Relaxed structures: Ga2AlPAs2

Films of Ga2AlPAs2 with (010) faces were cut to different thicknesses. Each has the bulk's composition, and bare surfaces. Indices refer to the conventional cell of the ordered crystal (Imm2). On the tetragonal axes of the simpler crystal in which Al and Ga aren't told apart, (010) is of the type {100}. The in-plane lattice was held at the bulk's, and all atoms relaxed.

The (010) surface of Ga2AlPAs2 (Imm2), 4.0 Å film, relaxed in r2SCAN (VASP):
12
Lattice="3.964 0 0 0 16.764 0 0 0 14.9807" pbc="T T F"
As 0 4.179 5.653
As 0 14.821 6.305
Al 1.982 3.12 6.532
P 0 9.677 7.082
Ga 0 0.232 7.288
Ga 0 5.69 7.501
Ga 1.982 14.072 7.48
Ga 1.982 8.614 7.692
P 1.982 1.295 7.899
Al 0 11.502 8.448
As 1.982 6.439 8.676
As 1.982 12.561 9.328

The (010) surface of Ga2AlPAs2 (Imm2), 4.0 Å film, relaxed in PBEsol (VASP):
12
Lattice="3.9608 0 0 0 16.7396 0 0 0 14.9807" pbc="T T F"
As 0 4.141 5.639
As 0 14.81 6.331
Al 1.98 3.113 6.588
P 0 9.667 6.993
Ga 0 0.244 7.336
Ga 0 5.689 7.463
Ga 1.98 14.058 7.518
Ga 1.98 8.614 7.644
P 1.98 1.297 7.987
Al 0 11.483 8.393
As 1.98 6.441 8.65
As 1.98 12.511 9.342

The (010) surface of Ga2AlPAs2 (Imm2), 5.9 Å film, relaxed in r2SCAN (VASP):
18
Lattice="3.964 0 0 0 16.764 0 0 0 16.9613" pbc="T T F"
As 0 4.14 6.238
As 0 15.456 6.244
P 0 9.777 6.375
Ga 1.982 14.215 6.845
Al 1.982 2.925 6.862
Ga 1.982 8.629 6.879
P 1.982 1.212 8.481
Ga 0 5.28 8.481
As 1.982 6.764 8.481
Al 0 10.923 8.481
As 1.982 12.39 8.481
Ga 0 16.598 8.481
Al 1.982 2.925 10.099
Ga 1.982 8.629 10.082
Ga 1.982 14.215 10.117
P 0 9.777 10.586
As 0 4.14 10.723
As 0 15.456 10.717

The (010) surface of Ga2AlPAs2 (Imm2), 5.9 Å film, relaxed in PBEsol (VASP):
18
Lattice="3.9608 0 0 0 16.7396 0 0 0 16.9613" pbc="T T F"
As 0 4.153 6.226
As 0 15.446 6.237
P 0 9.765 6.359
Al 1.98 2.928 6.881
Ga 1.98 8.62 6.895
Ga 1.98 14.201 6.859
P 1.98 1.191 8.481
Ga 0 5.252 8.481
As 1.98 6.742 8.481
Al 0 10.882 8.481
As 1.98 12.362 8.481
Ga 0 16.556 8.481
Al 1.98 2.928 10.08
Ga 1.98 8.62 10.066
Ga 1.98 14.201 10.102
P 0 9.765 10.602
As 0 4.153 10.736
As 0 15.446 10.724

The (010) surface of Ga2AlPAs2 (Imm2), 7.9 Å film, relaxed in r2SCAN (VASP):
24
Lattice="3.964 0 0 0 16.764 0 0 0 18.942" pbc="T T F"
As 0 4.065 6.23
P 0 9.794 6.292
As 0 15.521 6.298
Ga 1.982 8.69 6.88
Al 1.982 2.944 7.023
Ga 1.982 14.313 6.973
Ga 0 5.394 8.307
Al 0 11.009 8.312
As 1.982 6.84 8.433
As 1.982 12.444 8.502
Ga 0 16.685 8.478
P 1.982 1.267 8.643
P 0 9.649 10.299
As 0 4.062 10.44
Ga 1.982 8.303 10.464
As 0 15.222 10.509
Al 1.982 2.627 10.63
Ga 1.982 13.776 10.635
Al 0 11.326 11.919
Ga 0 5.931 11.969
Ga 0 0.308 12.062
P 1.982 1.412 12.65
As 1.982 7.139 12.644
As 1.982 12.447 12.712

The (010) surface of Ga2AlPAs2 (Imm2), 7.9 Å film, relaxed in PBEsol (VASP):
24
Lattice="3.9608 0 0 0 16.7396 0 0 0 18.942" pbc="T T F"
As 0 4.067 6.209
P 0 9.786 6.276
As 0 15.504 6.291
Ga 1.98 8.692 6.904
Ga 1.98 14.3 6.997
Al 1.98 2.953 7.055
Ga 0 5.379 8.294
Al 0 10.982 8.312
As 1.98 6.824 8.436
As 1.98 12.424 8.52
Ga 0 16.65 8.478
P 1.98 1.248 8.652
P 0 9.617 10.29
As 0 4.054 10.422
Ga 1.98 8.28 10.464
As 0 15.194 10.506
Al 1.98 2.612 10.63
Ga 1.98 13.749 10.648
Ga 0 5.93 11.945
Al 0 11.323 11.887
Ga 0 0.322 12.038
P 1.98 1.416 12.666
As 1.98 7.134 12.651
As 1.98 12.437 12.733
